Relaxed structures: GaAlO3

Films of GaAlO3 with (10-11) faces were cut to different thicknesses. Each has the bulk's composition, and bare surfaces. Indices refer to the conventional cell of the ordered crystal (R-3). The in-plane lattice was held at the bulk's, and all atoms relaxed.

The (10-11) surface of GaAlO3 (R-3), 4.0 Å film, relaxed in PBEsol (VASP):
10
Lattice="5.2432 -0.0001 0 -2.2768 4.3236 0 0 0 16.5733" pbc="T T F"
Ga 1.771 3.832 6.979
O -0.106 0.95 7.236
O -0.034 3.749 7.236
O 2.606 2.248 7.298
Al 1.6 0.843 8.287
Al -0.91 2.282 8.287
O 3.327 0.877 9.276
O 0.796 2.175 9.337
O -1.554 3.699 9.337
Ga 1.885 3.616 9.594

The (10-11) surface of GaAlO3 (R-3), 12.1 Å film, relaxed in PBEsol (VASP):
30
Lattice="5.2432 -0.0001 0 -2.2768 4.3236 0 0 0 24.6362" pbc="T T F"
O 2.033 2.216 6.388
Ga 1.878 3.854 7.068
O -0.44 1.258 7.23
Al 1.359 1.088 7.545
O 0.13 3.965 7.801
O 3.024 3.481 8.617
Al -0.719 2.466 8.724
O 1.074 1.805 9.223
Ga 1.684 3.665 9.888
O 3.757 1.23 10.029
O -0.241 3.488 10.478
Ga 1.839 1.016 10.826
O 2.435 2.95 11.439
Al -1.027 2.226 11.653
O 0.431 1.14 12.079
O 3.226 0.786 12.557
Al 2.407 4.023 12.983
O -1.055 3.299 13.197
Ga 1.817 0.909 13.811
O 1.621 2.761 14.158
O -0.1 0.695 14.607
Ga -0.304 2.584 14.748
O 2.582 0.12 15.413
Al 2.098 3.783 15.912
O 3.599 2.767 16.02
O 1.25 2.284 16.835
Al 2.297 0.838 17.091
O 4.096 0.667 17.406
Ga -0.498 2.395 17.569
O -0.654 4.033 18.248

The (10-11) surface of GaAlO3 (R-3), 16.1 Å film, relaxed in PBEsol (VASP):
40
Lattice="5.2432 -0.0001 0 -2.2768 4.3236 0 0 0 28.6676" pbc="T T F"
O 2.033 2.204 6.384
Ga 1.883 3.845 7.06
O -0.437 1.251 7.227
Al 1.361 1.077 7.545
O 0.14 3.959 7.811
O 3.031 3.477 8.607
Al -0.717 2.455 8.73
O 1.078 1.8 9.221
Ga 1.681 3.662 9.869
O 3.76 1.226 10.025
O -0.244 3.477 10.488
Ga 1.852 1.011 10.817
O 2.436 2.956 11.423
Al -1.033 2.235 11.681
O 0.428 1.13 12.072
O 3.186 0.787 12.52
Al 2.369 4.023 12.945
O -1.089 3.274 13.266
Ga 1.744 0.908 13.76
O 1.57 2.786 14.114
O -0.19 0.702 14.553
Ga -0.364 2.579 14.907
O 2.469 0.214 15.401
Al 1.976 3.788 15.722
O 3.437 2.701 16.147
O 0.952 2.358 16.595
Al 2.412 1.253 16.987
O 4.187 0.531 17.244
Ga -0.472 2.477 17.85
O 1.624 0.011 18.18
O 2.863 2.261 18.643
Ga 2.665 4.149 18.798
O 0.301 1.688 19.447
Al 2.097 1.033 19.938
O 3.591 0.011 20.061
O -1.037 3.853 20.857
Al 0.018 2.41 21.123
O 1.817 2.237 21.441
Ga 2.463 3.966 21.608
O -0.653 1.283 22.284
